Computed properties of NiAu2Cu (Pmmm)

This crystal was built from NiAu2Zn (Pmmm) by replacing Zn by Cu.

Method
The geometry is from r2SCAN (our DFT code, 500 eV cutoff) under symmetry constraints. Values from the hybrid HSE06 (our DFT code), PBEsol (our DFT code) and the machine-learned potential MACE-MPA-0 follow a separate relaxation.

Computing times, on virtual CPUs of a shared AMD EPYC server
Method | k-points | One run
r2SCAN (our DFT code) | 12×10×6 | 56 s on 1 CPU
r2SCAN (VASP) | 12×10×6 | not given
PBEsol (our DFT code) | 12×10×6 | 37 s on 1 CPU
r2SCAN+rVV10 (our DFT code) | 12×10×6 | 34 s on 1 CPU
HSE06 (our DFT code) | 10×8×5 | 63 s on 2 CPUs
MACE-MPA-0 | n/a | under 1 s on 1 CPU
One run is the wall time to compute the 4-atom cell from scratch, at fixed geometry with those k-points, plus any analysis of its bands, orbitals and charges, which differs between methods.

The properties listed below are for a state with no moment on Ni. The Fermi velocity is from interpolated bands, which at times puts it 10 to 20% too low. HSE06 tends to make a metal's bands too wide and its moments too large, so a GGA is often nearer to measurement. The density of states is a broadened average over interpolated bands, and can be 20% or more from the value at the Fermi level itself.

Structure
The crystal is orthorhombic (Pmmm). Its primitive cell in fractional coordinates:
a, b, c = 2.896, 3.341, 5.874 Å; α, β, γ = 90°, 90°, 90°
Ni 0 0 0
Cu 0 0 0.5
Au 0.5 0.5 0.2471
Au 0.5 0.5 0.7529

Stability
At 0 K, r2SCAN finds no imaginary vibration at the zone centre, though MACE-MPA-0 finds it unstable, with imaginary vibration in a supercell of 64 atoms (down to 32i cm⁻¹). In r2SCAN it is unstable against its elements.

Properties
Property | r2SCAN | HSE06 | PBEsol | MACE-MPA-0
Formation energy (eV/atom) | 0.037 | 0.053 | 0.013 | 0.025
Volume per atom (Å³) | 14.21 | 14.35 | 13.92 | 14.76
Bulk modulus (GPa) | n/a | 154 | 184 | 143
Density of states at E_F (states/eV per atom) | 0.48 | 0.34 | 0.53 | n/a
Shear modulus (GPa) | n/a | 44 | n/a | 39
Debye temperature from elasticity (K) | n/a | 238 | n/a | 226
Highest phonon at Γ (cm⁻¹) | 210 | 211 | 222 | 191
Mean Fermi velocity (10⁵ m/s) | 5.6 | 8.7 | 5.3 | n/a

It has no band gap in r2SCAN, and the states at the Fermi level are mainly Ni d. It has none in HSE06 either. VdW-DF2 in the program VASP disagrees on the volume per atom, giving 16.41 Å³.